Relaxed structures from a DFT study of Sn on Ge's site in GeO2 (P42/mnm)

They can include metastable forms and reference structures, such as a clean host or a free molecule. Learned potentials proposed many of the starting structures, and made any amorphous part.

A periodic cell (Ge31O64Sn), relaxed in r2SCAN:
96
Lattice="0 8.8233 -5.7402 8.8233 0 -5.7402 -8.8233 0 -5.7402" pbc="T T T"
O 0.889 7.931 -15.676
O -1.357 7.47 -14.346
O 0.859 3.55 -12.92
O -0.86 5.269 -12.913
Ge -2.206 6.62 -12.911
Ge 2.212 6.611 -12.914
O -3.558 7.964 -12.912
O 0.863 7.959 -12.897
O 5.273 7.965 -12.92
O -1.334 3.042 -11.482
Ge 0.002 4.407 -11.482
O -3.066 5.758 -11.482
O 1.353 5.751 -11.481
O 7.412 7.415 -11.482
O -5.785 7.493 -11.482
O -1.347 7.478 -11.482
O 3.072 7.471 -11.482
Ge 4.417 8.822 -11.482
O -3.556 3.556 -10.052
O -5.267 5.27 -10.052
O -0.86 5.268 -10.051
Ge -2.206 6.62 -10.052
O -3.558 7.964 -10.051
O 0.863 7.96 -10.067
Ge -2.22 2.22 -10.031
Ge 2.232 2.234 -10.036
O 0.858 3.55 -10.043
O 5.267 3.556 -10.043
O 3.555 5.27 -10.044
Ge -6.604 6.605 -10.031
Ge 2.213 6.611 -10.049
Ge 6.591 6.592 -10.037
O 5.273 7.965 -10.043
O -0.891 0.894 -9.936
Ge -0.001 0.001 -8.565
O -3.089 1.365 -8.6
O 1.355 1.355 -8.607
O 5.734 1.365 -8.624
O -5.752 3.074 -8.625
O -1.366 3.091 -8.6
O 3.071 3.074 -8.598
O 7.459 3.091 -8.623
Ge -4.412 4.413 -8.611
Ge -0.001 4.412 -8.612
Ge 4.411 4.413 -8.612
O -7.459 5.734 -8.6
O 1.365 5.734 -8.623
O -3.072 5.752 -8.625
O 5.751 5.752 -8.598
O -5.735 7.461 -8.6
O -1.356 7.47 -8.618
O 3.088 7.461 -8.623
O 0.889 7.931 -7.288
O -5.274 0.861 -7.18
O -0.864 0.866 -7.157
O 3.556 0.861 -7.172
Ge -6.591 2.234 -7.187
Ge -2.214 2.214 -7.173
Ge 2.204 2.205 -7.172
Ge 6.603 2.219 -7.192
O -3.556 3.555 -7.18
O 0.858 3.557 -7.172
O 5.268 3.556 -7.172
O -5.269 5.269 -7.18
O -0.858 5.277 -7.18
O 3.556 5.27 -7.172
Ge -2.233 6.593 -7.187
Ge 2.219 6.605 -7.192
Ge -4.418 0.004 -5.742
Ge -0.001 0.001 -5.742
O 1.347 1.347 -5.742
O 5.782 1.335 -5.742
O -7.413 1.411 -5.742
O -3.074 1.354 -5.741
O -5.738 3.088 -5.741
O -1.354 3.076 -5.741
O 3.064 3.067 -5.742
Ge -4.412 4.413 -5.742
Ge -0.003 4.418 -5.742
Ge 4.411 4.412 -5.742
O -3.086 5.738 -5.742
O 1.335 5.782 -5.741
O -5.274 0.86 -4.303
O -0.864 0.866 -4.327
O 3.556 0.861 -4.311
Ge -2.214 2.215 -4.309
Ge 2.204 2.205 -4.311
O 0.859 3.557 -4.311
O -0.858 5.276 -4.303
Ge -4.412 0.001 -2.872
Ge -0.001 0.001 -2.918
Ge 4.411 0.001 -2.872
O 1.355 1.355 -2.876
Ge -0.001 4.413 -2.872
O -0.892 0.892 -1.547
Sn 0.001 0.001 -0.002

A periodic cell (Ge31O64Sn, charge +2), relaxed in r2SCAN:
96
Lattice="0 8.8233 -5.7402 8.8233 0 -5.7402 -8.8233 0 -5.7402" pbc="T T T"
O 1.098 8.302 -15.828
O 1.309 5.851 -14.409
O -1.286 7.456 -14.395
O 0.873 3.495 -12.924
O -0.834 5.258 -12.923
Ge -2.175 6.635 -12.921
Ge 2.2 6.626 -12.929
O 5.297 7.948 -12.91
O -3.527 7.993 -12.927
O 0.864 7.991 -12.924
O 2.951 2.939 -11.471
O -1.328 3.038 -11.486
Ge -4.401 4.445 -11.503
Ge 0.011 4.399 -11.482
Ge 4.37 4.397 -11.481
O 1.343 5.745 -11.502
O 5.688 5.712 -11.491
O -3.047 5.771 -11.498
O -5.712 7.467 -11.5
O -1.32 7.471 -11.491
O 3.075 7.454 -11.495
Ge 4.415 8.808 -11.483
O 1.459 0.732 -10.943
O 0.851 3.473 -10.056
O 5.207 3.538 -10.051
O -3.547 3.576 -10.075
O -0.847 5.249 -10.052
O 3.506 5.233 -10.057
O -5.245 5.251 -10.057
Ge -6.485 6.576 -10.068
Ge -2.18 6.619 -10.062
Ge 2.201 6.606 -10.063
O 0.876 7.959 -10.087
Ge -2.259 2.257 -10.023
Ge 6.541 6.537 -10.024
O -3.528 7.958 -10.044
O 5.281 7.955 -10.043
O -0.943 0.91 -9.896
Ge 2.254 2.185 -9.916
O -5.71 3.089 -8.698
Ge 0.022 8.809 -8.695
O -3.126 1.389 -8.594
O 5.757 1.373 -8.616
O -1.379 3.09 -8.588
O 3.072 3.081 -8.559
O 7.426 3.143 -8.648
Ge -4.386 4.417 -8.62
Ge 0.005 4.395 -8.609
Ge 4.384 4.428 -8.61
O -3.077 5.736 -8.645
O 1.339 5.751 -8.629
O 5.738 5.756 -8.58
O -5.717 7.459 -8.611
O -1.355 7.467 -8.607
O 3.068 7.468 -8.629
Ge 4.406 8.817 -8.616
Ge -0.042 0.091 -8.516
O 1.329 1.391 -8.506
Ge -6.501 2.285 -7.32
O 0.841 7.984 -7.253
O -5.321 0.845 -7.157
O 3.577 0.859 -7.163
Ge -2.236 2.226 -7.163
Ge 6.575 2.291 -7.214
O -3.615 3.531 -7.165
O 0.876 3.588 -7.153
O 5.25 3.576 -7.177
O -5.332 5.212 -7.194
O -0.872 5.259 -7.187
O 3.526 5.281 -7.173
Ge -2.26 6.528 -7.21
Ge 2.181 6.642 -7.196
O -0.908 0.874 -7.126
Ge 2.225 2.225 -7.126
Sn 8.477 0.044 -5.829
O 5.848 1.296 -5.758
Ge -4.384 0.003 -5.726
Ge 0 0.01 -5.741
O -3.083 1.363 -5.737
O 1.344 1.354 -5.737
O -1.367 3.084 -5.742
O 3.088 3.078 -5.735
Ge -0.012 4.428 -5.741
O 1.306 5.858 -5.715
O -1.434 7.289 -5.734
O -5.199 0.878 -4.254
O -0.854 0.872 -4.332
O 3.569 0.859 -4.322
Ge -2.217 2.223 -4.315
Ge 2.212 2.206 -4.346
O 0.876 3.578 -4.311
O -0.888 5.26 -4.314
Ge -4.363 0 -2.853
O 1.392 1.352 -2.894
Ge -0.009 4.42 -2.893
O -0.846 1.039 -1.664

A periodic cell (Ge77O156Sn), relaxed in r2SCAN:
234
Lattice="0 13.235 2.8701 -13.235 0 2.8701 8.8233 4.4117 11.4803" pbc="T T T"
Sn 0 0 0
O -5.268 0.86 1.433
O -0.861 5.268 1.433
Ge -2.221 2.221 1.452
O -0.893 0.894 1.555
O -11.815 1.419 2.87
O -7.475 1.351 2.869
O -3.091 1.367 2.886
O 1.358 1.357 2.876
O -10.138 3.097 2.87
O -5.757 3.065 2.87
O -1.368 3.091 2.886
Ge -8.81 4.425 2.87
Ge -4.414 4.415 2.871
Ge -0.003 4.416 2.873
O -7.472 5.763 2.87
O -3.065 5.758 2.87
O 1.348 5.762 2.871
O -5.763 7.472 2.87
O -1.351 7.476 2.869
Ge -4.425 8.81 2.87
Ge -0.003 8.825 2.87
O -3.097 10.138 2.87
O -1.42 11.816 2.87
O -9.674 0.866 4.31
Ge -10.994 2.241 4.318
Ge -6.618 2.208 4.306
Ge -2.213 2.212 4.314
Ge 2.206 2.206 4.31
O -12.37 3.561 4.312
O -7.955 3.562 4.309
O -3.559 3.559 4.307
O 0.858 3.556 4.307
O -9.673 5.281 4.309
O -5.273 5.273 4.303
O -0.855 5.278 4.309
Ge -11.027 6.618 4.306
Ge -6.618 6.618 4.307
Ge -2.207 6.618 4.306
Ge 2.206 6.619 4.305
O -7.964 7.963 4.305
O -3.562 7.955 4.309
O 0.86 7.968 4.303
O -9.677 9.677 4.308
O -5.281 9.673 4.309
O -0.865 9.675 4.311
Ge -6.619 11.027 4.306
Ge -2.241 10.995 4.318
O -3.562 12.37 4.312
O 0.893 12.341 4.425
O -5.758 3.064 5.74
O -1.349 3.068 5.744
O 3.065 3.064 5.74
Ge -8.815 4.421 5.742
Ge -4.413 4.414 5.735
Ge 0.001 4.415 5.741
O -7.475 5.764 5.742
O -3.064 5.759 5.74
O 1.347 5.762 5.739
O -10.171 7.48 5.741
O -5.764 7.475 5.742
O -1.349 7.478 5.741
O 3.063 7.478 5.74
Ge -8.818 8.818 5.741
Ge -4.421 8.816 5.742
Ge 0.002 8.82 5.743
O -11.902 10.192 5.739
O -7.48 10.17 5.742
O -10.192 11.903 5.74
O -5.762 11.887 5.741
O -1.358 11.878 5.746
Ge -8.824 13.238 5.74
Ge -4.417 13.238 5.744
O -10.158 3.077 5.753
O 1.367 10.144 5.755
O -3.077 10.159 5.754
Ge 0 13.235 5.798
Ge -6.618 2.206 7.174
Ge -2.206 2.206 7.175
O -7.961 3.558 7.176
O -3.553 3.553 7.166
O 0.861 3.555 7.174
O 5.269 3.554 7.173
O -9.68 5.275 7.176
O -5.272 5.272 7.166
O -0.856 5.272 7.175
O 3.547 5.267 7.171
Ge -6.619 6.619 7.177
Ge -2.205 6.619 7.174
Ge 2.206 6.617 7.175
O -7.965 7.965 7.176
O -3.558 7.961 7.176
O 0.854 7.958 7.179
O -9.678 9.679 7.172
O -5.275 9.68 7.176
O -0.857 9.681 7.177
O 3.556 9.679 7.18
Ge -11.015 11.014 7.191
Ge -6.62 11.029 7.176
Ge -2.205 11.03 7.181
Ge 2.211 11.023 7.182
O -7.968 12.375 7.173
O -3.557 12.377 7.178
O 0.861 12.373 7.207
O -5.279 14.09 7.179
O -0.862 14.097 7.207
O -5.759 3.064 8.605
O -1.343 3.063 8.606
O 3.066 3.062 8.609
Ge -8.824 4.412 8.609
Ge -4.411 4.412 8.588
Ge 0.003 4.412 8.608
Ge 4.408 4.413 8.607
O -7.48 5.762 8.607
O -3.063 5.758 8.604
O 1.351 5.759 8.611
O 5.733 5.778 8.595
O -5.762 7.48 8.607
O -1.348 7.477 8.61
O 3.067 7.475 8.61
Ge -8.823 8.823 8.612
Ge -4.412 8.825 8.609
Ge 0 8.822 8.612
Ge 4.412 8.824 8.609
O -7.478 10.172 8.611
O -3.063 10.17 8.61
O 1.35 10.166 8.614
O -10.145 11.869 8.625
O -5.762 11.888 8.61
O -1.349 11.888 8.617
O 3.068 11.885 8.614
Ge -8.82 13.233 8.613
Ge -4.415 13.234 8.612
Ge 0 13.235 8.633
Ge 4.413 13.234 8.611
O -7.477 14.584 8.611
O -3.069 14.584 8.615
O 1.347 14.583 8.616
O -3.55 3.55 10.014
O 0.867 3.556 10.041
O -5.273 5.274 10.014
O -0.855 5.27 10.043
O 3.557 5.271 10.048
Ge -6.623 6.624 10.039
Ge -2.206 6.617 10.04
Ge 2.208 6.617 10.045
Ge 6.603 6.632 10.03
O -7.968 7.968 10.041
O -3.554 7.966 10.043
O 0.863 7.966 10.044
O 5.267 7.968 10.048
O -5.266 9.689 10.042
O -0.854 9.685 10.044
O 3.554 9.682 10.044
Ge -6.617 11.029 10.046
Ge -2.206 11.028 10.047
Ge 2.207 11.028 10.043
O -7.958 12.38 10.049
O -3.555 12.374 10.045
O 5.268 12.371 10.045
O -9.68 14.092 10.047
O -5.272 14.092 10.046
O 3.55 14.089 10.045
Ge 2.207 15.441 10.046
O 0.861 12.374 10.055
O -0.858 14.094 10.055
Ge -4.412 4.411 11.423
Ge 0.005 4.409 11.477
Ge 4.412 4.409 11.481
O 5.78 5.744 11.481
O -3.054 5.768 11.475
O 1.35 5.759 11.479
O -5.778 7.503 11.466
O -1.335 7.488 11.467
O 3.068 7.476 11.479
O 7.491 7.455 11.481
Ge -4.413 8.827 11.478
Ge 0.01 8.831 11.478
Ge 4.407 8.828 11.48
O -7.475 10.168 11.48
O -3.062 10.169 11.48
O 1.353 10.172 11.479
O 5.759 10.167 11.479
O -5.759 11.884 11.481
O -1.348 11.888 11.481
O 3.063 11.883 11.479
Ge -4.412 13.232 11.48
Ge 0.002 13.233 11.486
Ge 4.404 13.225 11.478
O -7.477 14.583 11.48
O -3.062 14.578 11.476
O 1.347 14.582 11.48
O 5.747 14.57 11.467
O -5.305 5.305 12.796
O -0.849 5.277 12.909
Ge 2.207 6.619 12.914
Ge -2.17 6.651 12.902
O -3.546 7.972 12.91
O 0.869 7.973 12.912
O 5.266 7.969 12.912
O -5.271 9.678 12.918
O -0.849 9.691 12.911
O 3.552 9.684 12.916
Ge -6.617 11.027 12.916
Ge -2.205 11.028 12.915
Ge 2.207 11.029 12.914
Ge 6.616 11.028 12.914
O -3.556 12.368 12.912
O 0.861 12.373 12.918
O 5.261 12.366 12.912
O -5.27 14.09 12.914
O -0.853 14.088 12.914
O 3.543 14.084 12.912
O 7.959 14.086 12.909
Ge -6.618 15.441 12.91
Ge -2.199 15.435 12.907
Ge 2.206 15.439 12.915
Ge 6.583 15.406 12.903
O 5.262 16.781 12.91
O -5.759 11.885 14.35
Ge -4.408 13.23 14.347
Ge 0.003 13.232 14.35
O -3.044 14.555 14.335
O -5.769 16.289 14.345
O -1.32 16.28 14.335
Ge -4.409 8.822 14.351
O -3.061 10.171 14.351
O -1.347 11.889 14.351
O 1.346 14.581 14.351
O 3.064 16.296 14.351
O -3.518 16.752 15.666
O -3.551 12.379 15.788
Ge -2.19 15.426 15.769
O 0.857 16.786 15.787

A periodic cell (Ge31O64Sn), relaxed in HSE06:
96
Lattice="0 8.8233 -5.7402 8.8233 0 -5.7402 -8.8233 0 -5.7402" pbc="T T T"
O 0.891 7.931 -15.66
O -1.363 7.463 -14.343
O 0.855 3.557 -12.921
O -0.855 5.263 -12.913
Ge -2.206 6.618 -12.911
Ge 2.213 6.61 -12.913
O -3.563 7.969 -12.912
O 0.858 7.965 -12.894
O 5.267 7.968 -12.921
O -1.342 3.04 -11.482
Ge 0.002 4.407 -11.482
O -3.062 5.762 -11.482
O 1.358 5.756 -11.482
O -5.786 7.484 -11.482
O -1.354 7.472 -11.482
O 3.067 7.466 -11.482
Ge 4.416 8.822 -11.482
O -3.56 3.56 -10.052
O -5.264 5.266 -10.052
O -0.855 5.263 -10.051
Ge -2.207 6.618 -10.052
Ge 2.213 6.61 -10.051
O -3.563 7.969 -10.051
O 0.858 7.965 -10.069
Ge -2.22 2.221 -10.029
Ge 2.234 2.235 -10.037
O 0.855 3.556 -10.043
O 5.263 3.561 -10.043
O 3.56 5.265 -10.043
Ge -6.604 6.604 -10.029
Ge 6.589 6.59 -10.037
O 5.266 7.968 -10.043
O -0.892 0.894 -9.92
Ge -0.001 0.001 -8.559
O -3.084 1.368 -8.599
O 1.363 1.363 -8.603
O 5.739 1.368 -8.625
O -5.756 3.069 -8.623
O -1.369 3.086 -8.598
O 3.067 3.069 -8.601
O 7.455 3.085 -8.625
Ge -4.412 4.413 -8.611
Ge -0.001 4.413 -8.612
Ge 4.411 4.413 -8.613
O -7.456 5.74 -8.598
O 1.368 5.74 -8.625
O -3.069 5.756 -8.623
O 5.755 5.756 -8.601
O -5.741 7.457 -8.598
O -1.363 7.463 -8.621
O 3.083 7.457 -8.625
O 0.89 7.931 -7.303
O -5.268 0.858 -7.181
O -0.859 0.86 -7.154
O 3.562 0.856 -7.173
Ge -6.59 2.236 -7.186
Ge -2.215 2.215 -7.173
Ge 2.205 2.207 -7.171
Ge 6.603 2.221 -7.194
O -3.561 3.561 -7.18
O 0.854 3.562 -7.173
O 5.263 3.561 -7.172
O -5.264 5.265 -7.18
O -0.856 5.269 -7.18
O 3.56 5.265 -7.172
Ge -2.234 6.59 -7.187
Ge 2.219 6.604 -7.194
Ge -4.417 0.004 -5.742
Ge -0.001 0.001 -5.741
O 5.784 1.342 -5.742
O -7.403 1.421 -5.742
O -3.068 1.359 -5.742
O 1.352 1.353 -5.742
O -5.737 3.088 -5.742
O -1.359 3.069 -5.742
O 3.061 3.063 -5.742
Ge -4.412 4.413 -5.742
Ge -0.003 4.417 -5.742
Ge 4.411 4.412 -5.741
O -3.087 5.738 -5.742
O 1.341 5.785 -5.742
O -1.422 7.404 -5.742
O -5.268 0.858 -4.303
O -0.859 0.86 -4.329
O 3.562 0.856 -4.311
Ge -2.215 2.216 -4.31
Ge 2.205 2.207 -4.312
O 0.854 3.562 -4.311
O -0.856 5.269 -4.303
Ge -4.412 0.001 -2.872
Ge -0.001 0.001 -2.925
Ge 4.411 0.001 -2.871
O 1.362 1.363 -2.88
Ge -0.001 4.413 -2.872
O -0.893 0.893 -1.563
Sn 0 0.001 -0.001

A periodic cell (Ge31O64Sn, charge +2), relaxed in HSE06:
96
Lattice="0 8.8233 -5.7402 8.8233 0 -5.7402 -8.8233 0 -5.7402" pbc="T T T"
O 1.094 8.326 -15.808
O 1.33 5.84 -14.409
O -1.302 7.462 -14.388
O 0.874 3.5 -12.929
O -0.826 5.252 -12.928
Ge -2.175 6.636 -12.923
Ge 2.196 6.628 -12.934
O -3.543 7.992 -12.927
O 0.85 8 -12.928
O 5.287 7.95 -12.915
O -1.326 3.031 -11.491
Ge -4.387 4.436 -11.508
Ge 0.016 4.394 -11.485
Ge 4.388 4.419 -11.48
O -3.036 5.771 -11.5
O 1.345 5.75 -11.503
O -5.723 7.47 -11.494
O -1.327 7.468 -11.495
O 3.062 7.453 -11.497
Ge 4.411 8.81 -11.485
O 1.445 0.698 -10.887
O 0.848 3.476 -10.052
O 5.201 3.545 -10.055
O -3.545 3.576 -10.073
O -5.223 5.249 -10.062
O -0.84 5.242 -10.054
O 3.512 5.231 -10.059
Ge -6.466 6.554 -10.066
Ge -2.178 6.622 -10.067
Ge 2.199 6.604 -10.064
O 0.868 7.966 -10.083
Ge -2.259 2.252 -10.027
Ge 6.544 6.549 -10.027
O -3.533 7.96 -10.047
O 5.266 7.955 -10.044
O -0.949 0.899 -9.906
Ge 2.256 2.187 -9.912
O -5.709 3.097 -8.699
Ge 0.017 8.809 -8.692
O -3.118 1.388 -8.592
O 5.759 1.381 -8.619
O -1.386 3.085 -8.589
O 3.07 3.078 -8.56
O 7.429 3.129 -8.649
Ge -4.375 4.419 -8.616
Ge 0.003 4.396 -8.61
Ge 4.386 4.428 -8.614
O -3.069 5.736 -8.638
O 1.348 5.751 -8.628
O 5.749 5.76 -8.591
O -5.72 7.449 -8.615
O -1.361 7.455 -8.617
O 3.061 7.462 -8.629
Ge 4.404 8.817 -8.616
Ge -0.054 0.106 -8.512
O 1.334 1.403 -8.499
Ge -6.49 2.301 -7.327
O 0.837 7.984 -7.262
O -5.319 0.848 -7.163
O 3.578 0.853 -7.163
Ge -2.241 2.228 -7.163
Ge 6.577 2.283 -7.213
O -3.62 3.533 -7.162
O 0.863 3.592 -7.15
O 5.256 3.579 -7.182
O -5.319 5.211 -7.19
O -0.868 5.263 -7.185
O 3.545 5.277 -7.175
Ge -2.258 6.536 -7.21
Ge 2.186 6.639 -7.196
O -0.899 0.88 -7.123
Ge 2.221 2.226 -7.125
Sn 8.489 0.028 -5.833
O 5.832 1.315 -5.757
O -3.125 5.715 -5.751
Ge -4.387 0.006 -5.727
Ge 0 0.005 -5.74
O -3.079 1.363 -5.738
O 1.351 1.359 -5.734
O -5.894 2.917 -5.732
O -1.38 3.082 -5.74
O 3.079 3.075 -5.735
Ge -0.016 4.427 -5.742
O 1.323 5.858 -5.716
O -1.454 7.312 -5.736
O -0.846 0.863 -4.333
O 3.569 0.853 -4.322
Ge -2.219 2.222 -4.316
Ge 2.208 2.203 -4.346
O 0.866 3.582 -4.316
O -0.878 5.268 -4.314
O -5.192 0.878 -4.25
Ge -4.364 0.002 -2.855
O 1.397 1.371 -2.89
Ge -0.011 4.416 -2.895
O -0.865 1.005 -1.653

A periodic cell (Ge31O64Sn, charge +2), relaxed in DD-RSH-CAM:
96
Lattice="0 8.8233 -5.7402 8.8233 0 -5.7402 -8.8233 0 -5.7402" pbc="T T T"
O 1.085 8.338 -15.794
O -1.314 7.464 -14.383
O 0.876 3.509 -12.933
O -0.822 5.249 -12.931
Ge -2.177 6.635 -12.923
Ge 2.196 6.628 -12.935
O -3.553 7.993 -12.926
O 0.842 8.005 -12.928
O 5.279 7.952 -12.918
O -1.329 3.03 -11.494
Ge -4.38 4.431 -11.51
Ge 0.017 4.394 -11.486
Ge 4.4 4.43 -11.48
O -3.032 5.772 -11.501
O 1.347 5.754 -11.504
O -5.731 7.473 -11.491
O -1.334 7.466 -11.495
O 3.055 7.452 -11.498
Ge 4.409 8.811 -11.486
O 1.43 0.696 -10.859
O -3.544 3.577 -10.072
O 5.2 3.551 -10.055
O -5.211 5.246 -10.065
O -0.836 5.24 -10.054
O 3.519 5.231 -10.061
Ge -6.454 6.543 -10.065
Ge -2.18 6.623 -10.068
Ge 2.199 6.604 -10.065
O 0.863 7.97 -10.082
Ge -2.257 2.249 -10.028
O 0.848 3.482 -10.05
Ge 6.544 6.553 -10.026
O -3.538 7.963 -10.048
O 5.258 7.956 -10.045
O -0.952 0.892 -9.908
Ge 2.255 2.184 -9.908
O -5.708 3.1 -8.702
O -7.479 5.835 -8.669
Ge 0.013 8.81 -8.692
O -3.112 1.388 -8.591
O 5.76 1.384 -8.622
O -1.388 3.08 -8.589
O 3.069 3.074 -8.56
O 7.432 3.118 -8.649
Ge -4.37 4.419 -8.616
Ge 0.002 4.398 -8.61
Ge 4.386 4.427 -8.615
O -3.066 5.737 -8.636
O 1.354 5.753 -8.628
O 5.754 5.762 -8.594
O -5.723 7.445 -8.617
O -1.367 7.449 -8.62
O 3.057 7.459 -8.628
Ge 4.404 8.818 -8.617
Ge -0.059 0.115 -8.509
O 1.336 1.409 -8.494
Ge -6.485 2.308 -7.333
O 0.835 7.984 -7.269
O 3.58 0.849 -7.163
O -5.312 0.852 -7.169
Ge -2.243 2.229 -7.163
Ge 6.579 2.278 -7.213
O -3.62 3.537 -7.161
O 0.856 3.596 -7.15
O 5.258 3.58 -7.185
O -5.307 5.211 -7.189
O -0.866 5.262 -7.183
O 3.555 5.272 -7.176
Ge -2.259 6.539 -7.211
Ge 2.19 6.638 -7.197
O -0.895 0.882 -7.12
Ge 2.218 2.227 -7.125
Sn 8.499 0.014 -5.832
O 5.826 1.327 -5.757
O -3.117 5.718 -5.75
Ge -4.388 0.007 -5.729
Ge 0 0.004 -5.739
O -3.077 1.366 -5.737
O 1.355 1.364 -5.733
O -5.906 2.903 -5.733
O -1.386 3.079 -5.739
O 3.075 3.072 -5.736
Ge -0.018 4.425 -5.742
O 1.335 5.857 -5.717
O -1.468 7.317 -5.737
O 3.571 0.85 -4.322
O -0.843 0.859 -4.333
Ge -2.22 2.221 -4.316
Ge 2.209 2.204 -4.347
O 0.86 3.586 -4.319
O -0.873 5.269 -4.314
O -5.193 0.874 -4.25
Ge -4.365 0.004 -2.856
O 1.4 1.381 -2.89
Ge -0.011 4.415 -2.896
O -0.874 0.986 -1.649

A periodic cell (Ge31O64Sn), relaxed in DD-RSH-CAM:
96
Lattice="0 8.8233 -5.7402 8.8233 0 -5.7402 -8.8233 0 -5.7402" pbc="T T T"
O 0.888 7.934 -15.658
O -1.367 7.459 -14.342
O 0.853 3.561 -12.92
O -0.852 5.259 -12.913
Ge -2.207 6.617 -12.912
Ge 2.213 6.61 -12.913
O -3.566 7.972 -12.912
O 0.854 7.97 -12.894
O 5.262 7.971 -12.92
O -1.346 3.038 -11.482
Ge 0.003 4.408 -11.482
O -3.059 5.766 -11.482
O 1.361 5.76 -11.482
O -5.788 7.479 -11.482
O -1.358 7.468 -11.482
O 3.063 7.463 -11.482
Ge 4.415 8.821 -11.482
O -3.563 3.563 -10.051
O -5.261 5.263 -10.051
O -0.852 5.259 -10.051
Ge -2.207 6.617 -10.052
Ge 2.213 6.61 -10.051
O -3.566 7.972 -10.051
O 0.854 7.969 -10.069
Ge -2.22 2.22 -10.028
Ge 2.234 2.235 -10.039
O 0.853 3.561 -10.043
O 5.26 3.564 -10.043
O 3.563 5.262 -10.043
Ge -6.605 6.605 -10.028
Ge 6.589 6.59 -10.038
O 5.262 7.971 -10.043
O -0.89 0.891 -9.919
Ge -0.001 0.001 -8.559
O -3.08 1.37 -8.598
O 1.367 1.367 -8.602
O 5.744 1.37 -8.625
O -5.759 3.066 -8.621
O -1.371 3.081 -8.598
O 3.064 3.066 -8.602
O 7.453 3.081 -8.625
Ge -4.412 4.413 -8.611
Ge -0.001 4.413 -8.612
Ge 4.411 4.413 -8.613
O -7.454 5.745 -8.598
O 1.37 5.744 -8.625
O -3.066 5.759 -8.621
O 5.758 5.759 -8.602
O -5.745 7.455 -8.598
O -1.367 7.459 -8.622
O 3.078 7.455 -8.625
O 0.888 7.934 -7.305
O -5.263 0.855 -7.181
O -0.855 0.856 -7.154
O 3.565 0.853 -7.173
Ge -6.59 2.235 -7.185
Ge -2.215 2.215 -7.173
Ge 2.206 2.208 -7.17
Ge 6.603 2.22 -7.195
O -3.564 3.564 -7.18
O 0.851 3.566 -7.173
O 5.26 3.563 -7.172
O -5.261 5.262 -7.18
O -0.854 5.264 -7.18
O 3.563 5.262 -7.172
Ge -2.234 6.59 -7.186
Ge 2.219 6.605 -7.195
Ge -4.417 0.004 -5.742
Ge -0.001 0.001 -5.741
O 5.786 1.347 -5.742
O -7.4 1.424 -5.742
O -3.064 1.362 -5.742
O 1.356 1.357 -5.742
O -5.739 3.086 -5.742
O -1.363 3.065 -5.742
O 3.058 3.06 -5.742
Ge -4.412 4.413 -5.742
Ge -0.004 4.417 -5.742
Ge 4.411 4.412 -5.741
O -3.085 5.739 -5.742
O 1.346 5.786 -5.742
O -1.425 7.401 -5.742
O -5.263 0.855 -4.303
O -0.855 0.856 -4.329
O 3.565 0.853 -4.311
Ge -2.215 2.216 -4.31
Ge 2.206 2.208 -4.312
O 0.851 3.566 -4.311
O -0.854 5.264 -4.303
Ge -4.412 0.001 -2.872
Ge -0.001 0.001 -2.925
Ge 4.411 0.001 -2.871
O 1.366 1.367 -2.881
Ge 0 4.413 -2.872
O -0.89 0.89 -1.565
Sn 0 0.001 -0.001
